Relaxed structures: Li3Ag

One point defect at a time was put into Li3Ag: Ag vacancy; H interstitial. The perfect cell has 32 atoms. Its lattice was held, and the atoms relaxed.

A neutral Ag vacancy in Li3Ag (Fm-3m), 32-atom cell, relaxed in PBEsol (GPAW):
{"group": "Fm-3m", "cell": {"a": 12.796}, "sites": [["Ag", "4b", 0, 0, 0.5], ["Ag", "24d", 0, 0.25, 0.25], ["Li", "8c", 0.25, 0.25, 0.25], ["Li", "24e", 0, 0, 0.2648], ["Li", "32f", 0.1226, 0.1226, 0.1226], ["Li", "32f", 0.1278, 0.1278, 0.3722]]}

A neutral H interstitial in Li3Ag (Fm-3m), 32-atom cell, relaxed in PBEsol (GPAW):
33
Lattice="0 6.398 6.398 6.398 0 6.398 6.398 6.398 0" pbc="T T T"
Li 4.87 4.759 1.48
Li 1.725 1.641 1.721
Li 6.358 6.338 3.141
H 3.199 1.646 3.167
Ag 6.419 3.225 3.2
Li 3.199 3.506 3.212
Ag 3.199 6.283 3.153
Li 4.667 1.594 4.629
Li 8.129 7.992 4.629
Li 4.746 7.974 4.699
Li 1.525 4.808 4.869
Li 4.873 4.808 4.869
Li 7.935 4.828 4.863
Li 6.398 2.984 6.335
Li 6.398 9.382 6.335
Ag 6.399 0.132 6.395
Ag 3.199 3.186 6.381
Li 3.199 6.401 6.364
Ag 6.397 6.53 6.395
Li 9.597 6.409 6.458
Li 4.866 4.778 7.889
Li 7.926 4.759 7.877
Li 7.93 11.176 7.889
Li 8.041 8.021 8.047
Li 11.153 8.021 8.047
Li 4.673 8.039 8.119
Li 6.438 6.338 9.539
Ag 9.597 12.561 9.548
Ag 6.377 3.225 9.598
Li 9.597 9.817 9.602
Li 8.05 7.974 11.097
Li 11.259 11.226 11.261
Ag 9.597 9.58 12.725
